Relaxed structures: Cd2AsCl

Films of Cd2AsCl with (11-20) faces were cut to different thicknesses. Each has the bulk's composition, and bare surfaces. Indices refer to the conventional cell of the ordered crystal (R3m). The in-plane lattice was held at the bulk's, and all atoms relaxed.

The (11-20) surface of Cd2AsCl (R3m), 4.4 Å film, relaxed in PBEsol (VASP):
8
Lattice="7.2796 0.0001 0 -2.6786 7.1638 0 0 0 15.2078" pbc="T T F"
As 1.153 4.643 5.944
Cd -0.963 3.708 6.915
Cl 5.738 1.171 6.997
Cd 0.785 6.596 7.543
Cd 2.124 3.014 7.665
Cl 4.398 4.753 8.211
Cd 0.376 0.127 8.293
As 2.493 1.061 9.264

The (11-20) surface of Cd2AsCl (R3m), 6.6 Å film, relaxed in PBEsol (VASP):
12
Lattice="7.2796 0.0001 0 -2.6786 7.1638 0 0 0 17.4157" pbc="T T F"
As 1.43 4.602 6.164
Cl 5.676 1.007 6.827
Cd -0.58 3.265 6.812
Cd 0.434 6.734 7.085
Cd 7.267 0.025 8.708
As 2.178 1.303 8.708
Cd 1.961 4.089 8.708
Cl 4.77 4.558 8.708
Cd 0.434 6.734 10.331
Cl 5.676 1.007 10.589
Cd -0.58 3.265 10.603
As 1.43 4.602 11.251

The (11-20) surface of Cd2AsCl (R3m), 8.8 Å film, relaxed in PBEsol (VASP):
16
Lattice="7.2796 0.0001 0 -2.6786 7.1638 0 0 0 19.6235" pbc="T T F"
As 1.209 4.479 5.922
Cd -0.899 3.551 6.922
Cl 5.755 1.072 7.168
Cd 0.659 6.51 7.328
Cd 1.971 3.506 8.245
Cl 4.616 4.614 8.61
Cd 0.205 0.279 8.84
As 2.588 1.062 9.04
As 1.249 4.644 10.583
Cd -1.135 3.861 10.784
Cl 5.955 1.032 11.014
Cd 0.631 7.088 11.379
Cd 1.998 2.928 12.295
Cl 4.416 4.654 12.455
Cd -2.238 7.133 12.701
As 2.548 0.897 13.702
